Cubic Sr3MgO from first principles

This crystal was modelled from Ba3MgO (Pm-3m) by replacing Ba by Sr.

How was it computed?
r2SCAN: meta-GGA DFT (our DFT code), gave the structure
PBEsol: plane-wave DFT (our DFT code), relaxed for itself

Computing times, on virtual CPUs of a shared AMD EPYC server
Method | k-points | One run
r2SCAN (our DFT code) | 7×7×7 | 23 s on 1 CPU
PBEsol (our DFT code) | 7×7×7 | 16 s on 1 CPU
MS0 (VASP) | 7×7×7 | not given
r2SCAN+D3(BJ) (GPAW) | 7×7×7 | not given
HSE06 (our DFT code) | 6×6×6 | 68 s on 2 CPUs
HISS (our DFT code) | 6×6×6 | 1.8 min on 2 CPUs
One run is the wall time to compute the 5-atom cell from scratch, at fixed geometry with those k-points, plus any analysis of its bands, orbitals and charges, which differs between methods.

The plasma energy is the unscreened one, from the bands' slopes on the Fermi surface, which was sampled on a fine grid of its own, and not on the k-mesh. It is not the plasmon's energy, which is shifted by transitions between bands. Among metals that have been measured, Drude fits to optical data mostly come within 10% of such values for simple and noble metals. They are up to about 40% lower for transition metals and their compounds, and lower still for strongly correlated ones. The resistivity is only the part that phonons cause in a perfect, ordered crystal, by the Boltzmann equation with harmonic phonons and no thermal expansion. In tests, half of 74 compounds measured 1.1 to 2 times r2SCAN's value, or 1.2 to 2.1 times PBEsol's, in part from their defects. A quarter measured more, carbides often several times as much, and a few about a third less than was computed. Oxides are less sure: in IrO₂, both functionals give only about a quarter of a clean crystal's value.

What does the calculation predict?
Property | r2SCAN | PBEsol
Formation energy (eV/atom) | −1.153 | −1.094
Volume per atom (Å³) | 29.88 | 28.75
Resistivity from phonons at 300 K (mean over directions), in μΩ cm | 43.0 | 40.0
Drude plasma energy (mean over directions), in eV | 3.11 | 2.89

It has no band gap in r2SCAN, and the states at the Fermi level are mainly Sr d, Mg p and Sr s. It has none in HSE06 or HISS either.

What is known of its stability?
At 0 K, r2SCAN finds no imaginary vibration in a supercell of 40 atoms.

Where are the atoms?
{"space_group": "Pm-3m (No. 221)", "abc_angstrom": [5.306, 5.306, 5.306], "angles": [90, 90, 90], "sites": [["O", "1b", 0.5, 0.5, 0.5], ["Mg", "1a", 0, 0, 0], ["Sr", "3c", 0, 0.5, 0.5]]}